Crystal record: InFe3O6 (C2/m)

The starting structure is that of LiCo3O6 (C2/m), with Co replaced by Fe, and Li replaced by In.

VASP relaxed the atoms and the lattice in PBE+U, with PBE PAW potentials (O, Fe_pv, In_d), a 520 eV cutoff, Gaussian smearing of 0.05 eV, U = 5.3 eV on Fe d and 5×5×3 k-points along the computed cell's own vectors. r2SCAN was run once at that geometry, with no U, from the same starting spins. The spins are collinear and spin–orbit coupling is left out, so no moment has an orbital part. An atom's moment is the part within a sphere round it, so the atoms' moments needn't add up to the cell's. In a test, such moments on V to Ni lay typically 0.2 to 0.4 μB from measured ordered moments. In a test, a search of spin orders like the one below ended with antiparallel spins for three in four known antiferromagnets, and with parallel ones for seven in eight ferromagnets.

Computing times, on virtual CPUs of a shared Intel Xeon server
Method | k-points | Work | Runs | Total CPU time
PBE+U (VASP) | 5×5×3 | 1 cell of 20 atoms, relaxed | 10 | 4.2 h
r2SCAN (VASP) | 5×5×3 | 1 cell of 20 atoms, fixed geometry | 1 | 57 min
A total includes any relaxation, mostly from another method's geometry, and further runs for band edges, spin states, other properties or references, whose cells and meshes can differ.

The PBE+U formation energy is against the pure elements, each relaxed by the same method but with no U on Fe. It includes the fitted corrections of Wang et al. (2021) that the Materials Project uses: −0.687 eV for each O and −2.256 eV for each Fe. In a test on known compounds, such values lay typically 0.05 eV per atom from measured enthalpies, and over 0.18 in one case of ten. It doesn't show whether the crystal is stable against other compounds.

The crystal is monoclinic (C2/m). Its 20-atom cell in POSCAR format:
InFe3O6
1.0
5.2763 0 0.0234
-1.7299 0 5.1835
0 -9.0421 0
O Fe In
12 6 2
Direct
0.2408 0.7018 0.8424
0.7592 0.2982 0.1576
0.7592 0.2982 0.8424
0.2408 0.7018 0.1576
0.2869 0.2825 0
0.7131 0.7175 0
0.7408 0.7018 0.3424
0.2592 0.2982 0.6576
0.2592 0.2982 0.3424
0.7408 0.7018 0.6576
0.7869 0.2825 0.5
0.2131 0.7175 0.5
0.5 0.5 0.8291
0 0.5 0
0.5 0.5 0.1709
0 0.5 0.3291
0.5 0.5 0.5
0 0.5 0.6709
0.5 0 0
0 0 0.5

Spin moments in μB, in the same order of atoms:
PBE+U: −0.07 −0.07 −0.07 −0.07 0.13 0.13 0.07 0.07 0.07 0.07 −0.13 −0.13 4.27 −4.28 4.27 −4.27 4.28 −4.27 −0.04 0.04
r2SCAN: −0.09 −0.09 −0.09 −0.09 0.16 0.16 0.09 0.09 0.09 0.09 −0.16 −0.16 4.08 −4.07 4.08 −4.08 4.07 −4.08 −0.05 0.05

Property | Method and value
Net spin moment of the 20-atom cell | PBE+U gives 0.00 μB, r2SCAN gives 0.00 μB
Formation energy | PBE+U gives −1.666 eV/atom
Volume | PBE+U gives 12.38 Å³ per atom

In PBE+U the state given has antiparallel spins that cancel, and a gap at the computed k-points. Its spins started with sizes of 5 μB on Fe. The cell was doubled to hold this order. The crystal was first relaxed from a start with parallel spins, and two other patterns of signs were then tried at that geometry. The lower lay 15 meV per atom of Fe below the first state, so it was relaxed in its turn and is the one given. The first had parallel spins, with a net moment of 30.00 μB for this cell. An order that wasn't tried may lie lower. The relaxation kept the symmetry of the atoms and their starting spins. Any distortions of under 0.02 Å were then averaged out.